Relaxed structures: Ag3Sn

Shear strain was applied to Ag3Sn between [010] and [001]. The strain is the decrease of the right angle between them, in hundredths of a radian. Only the atoms relaxed in the strained cells.

Ag3Sn (Pmmn), relaxed in r2SCAN+D3(BJ)-ATM:
{"group": "Pmmn", "origin": 2, "cell": {"a": 4.797, "b": 6.009, "c": 5.145}, "sites": [["Ag", "2a", 0.25, 0.25, 0.1732], ["Ag", "4e", 0.25, 0.0006, 0.6642], ["Sn", "2b", 0.25, 0.75, 0.1708]]}

Ag3Sn (Pmmn), +1.5% shear strain between [010] and [001], relaxed in r2SCAN:
{"group": "P2_1/m", "cell": {"a": 5.172, "b": 4.819, "c": 6.043, "beta": 90.86}, "sites": [["Ag", "2e", 0.1737, 0.25, 0.2485], ["Ag", "2e", 0.3357, 0.75, 0.9993], ["Ag", "2e", 0.3365, 0.75, 0.5003], ["Sn", "2e", 0.1708, 0.25, 0.7488]]}

Ag3Sn (Pmmn), +1.5% shear strain between [010] and [001], relaxed in PBEsol:
{"group": "P2_1/m", "cell": {"a": 5.134, "b": 4.769, "c": 5.935, "beta": 90.86}, "sites": [["Ag", "2e", 0.174, 0.25, 0.2483], ["Ag", "2e", 0.3365, 0.75, 0.9992], ["Ag", "2e", 0.3374, 0.75, 0.501], ["Sn", "2e", 0.1674, 0.25, 0.7486]]}

Ag3Sn (Pmmn), +1.5% shear strain between [010] and [001], relaxed in r2SCAN+D3(BJ)-ATM:
{"group": "P2_1/m", "cell": {"a": 5.145, "b": 4.797, "c": 6.009, "beta": 90.86}, "sites": [["Ag", "2e", 0.1731, 0.25, 0.2485], ["Ag", "2e", 0.3354, 0.75, 0.9994], ["Ag", "2e", 0.3363, 0.75, 0.5005], ["Sn", "2e", 0.1708, 0.25, 0.7487]]}

Ag3Sn (Pmmn), +1.5% shear strain between [010] and [001], relaxed in HSE06:
{"group": "P2_1/m", "cell": {"a": 5.221, "b": 4.842, "c": 6.035, "beta": 90.86}, "sites": [["Ag", "2e", 0.1699, 0.25, 0.2486], ["Ag", "2e", 0.3361, 0.75, 0.9992], ["Ag", "2e", 0.3365, 0.75, 0.5008], ["Sn", "2e", 0.1708, 0.25, 0.7487]]}

Ag3Sn (Pmmn), +3% shear strain between [010] and [001], relaxed in r2SCAN:
{"group": "P2_1/m", "cell": {"a": 5.173, "b": 4.819, "c": 6.043, "beta": 91.72}, "sites": [["Ag", "2e", 0.1738, 0.25, 0.247], ["Ag", "2e", 0.3354, 0.75, 0.9992], ["Ag", "2e", 0.337, 0.75, 0.5002], ["Sn", "2e", 0.1706, 0.25, 0.7475]]}

Ag3Sn (Pmmn), +3% shear strain between [010] and [001], relaxed in PBEsol:
{"group": "P2_1/m", "cell": {"a": 5.134, "b": 4.769, "c": 5.936, "beta": 91.72}, "sites": [["Ag", "2e", 0.174, 0.25, 0.2466], ["Ag", "2e", 0.3363, 0.75, 0.9995], ["Ag", "2e", 0.338, 0.75, 0.5012], ["Sn", "2e", 0.1673, 0.25, 0.7472]]}

Ag3Sn (Pmmn), +3% shear strain between [010] and [001], relaxed in r2SCAN+D3(BJ)-ATM:
{"group": "P2_1/m", "cell": {"a": 5.146, "b": 4.797, "c": 6.01, "beta": 91.72}, "sites": [["Ag", "2e", 0.1732, 0.25, 0.247], ["Ag", "2e", 0.3352, 0.75, 0.9995], ["Ag", "2e", 0.3368, 0.75, 0.5005], ["Sn", "2e", 0.1706, 0.25, 0.7475]]}

Ag3Sn (Pmmn), +3% shear strain between [010] and [001], relaxed in HSE06:
{"group": "P2_1/m", "cell": {"a": 5.222, "b": 4.842, "c": 6.035, "beta": 91.72}, "sites": [["Ag", "2e", 0.1703, 0.25, 0.2473], ["Ag", "2e", 0.3358, 0.75, 0], ["Ag", "2e", 0.3366, 0.75, 0.5015], ["Sn", "2e", 0.1708, 0.25, 0.7476]]}

Ag3Sn (Pmmn), +4.5% shear strain between [010] and [001], relaxed in r2SCAN:
{"group": "P2_1/m", "cell": {"a": 5.173, "b": 4.819, "c": 6.044, "beta": 92.58}, "sites": [["Ag", "2e", 0.1739, 0.25, 0.2455], ["Ag", "2e", 0.3353, 0.75, 0.999], ["Ag", "2e", 0.3376, 0.75, 0.4999], ["Sn", "2e", 0.1704, 0.25, 0.7462]]}

Ag3Sn (Pmmn), +4.5% shear strain between [010] and [001], relaxed in PBEsol:
{"group": "P2_1/m", "cell": {"a": 5.135, "b": 4.769, "c": 5.937, "beta": 92.58}, "sites": [["Ag", "2e", 0.1739, 0.25, 0.2449], ["Ag", "2e", 0.3363, 0.75, 0.9997], ["Ag", "2e", 0.3388, 0.75, 0.5014], ["Sn", "2e", 0.1669, 0.25, 0.7458]]}

Ag3Sn (Pmmn), +4.5% shear strain between [010] and [001], relaxed in r2SCAN+D3(BJ)-ATM:
{"group": "P2_1/m", "cell": {"a": 5.147, "b": 4.797, "c": 6.01, "beta": 92.58}, "sites": [["Ag", "2e", 0.1733, 0.25, 0.2455], ["Ag", "2e", 0.3351, 0.75, 0.9995], ["Ag", "2e", 0.3373, 0.75, 0.5005], ["Sn", "2e", 0.1704, 0.25, 0.7462]]}

Ag3Sn (Pmmn), +4.5% shear strain between [010] and [001], relaxed in HSE06:
{"group": "P2_1/m", "cell": {"a": 5.222, "b": 4.842, "c": 6.036, "beta": 92.58}, "sites": [["Ag", "2e", 0.1704, 0.25, 0.246], ["Ag", "2e", 0.3356, 0.75, 0.0005], ["Ag", "2e", 0.337, 0.75, 0.5019], ["Sn", "2e", 0.1706, 0.25, 0.7464]]}
